Relaxed structures: CaMnO3

In CaMnO3, every Ca atom was replaced by Sr or Cd. Each began in the structure of CaMnO3, and the atoms and the lattice relaxed within its symmetry.

CaMnO3 (I4/mcm), spin-polarized, unstable to distortion according to a learned potential, relaxed in PBEsol (VASP):
{"group": "I4/mcm", "cell": {"a": 5.18, "c": 7.541}, "sites": [["Ca", "4b", 0, 0.5, 0.25], ["Mn", "4c", 0, 0, 0], ["O", "4a", 0, 0, 0.25], ["O", "8h", 0.1968, 0.3032, 0]]}

SrMnO3 (I4/mcm), spin-polarized, relaxed in PBEsol (VASP):
{"group": "I4/mcm", "cell": {"a": 5.335, "c": 7.55}, "sites": [["Mn", "4c", 0, 0, 0], ["O", "4a", 0, 0, 0.25], ["O", "8h", 0.2442, 0.2558, 0], ["Sr", "4b", 0, 0.5, 0.25]]}

SrMnO3 (I4/mcm), held on the lattice of CaMnO3, spin-polarized, relaxed in PBEsol (VASP):
{"group": "I4/mcm", "cell": {"a": 5.18, "c": 7.541}, "sites": [["Mn", "4c", 0, 0, 0], ["O", "4a", 0, 0, 0.25], ["O", "8h", 0.2339, 0.2661, 0], ["Sr", "4b", 0, 0.5, 0.25]]}
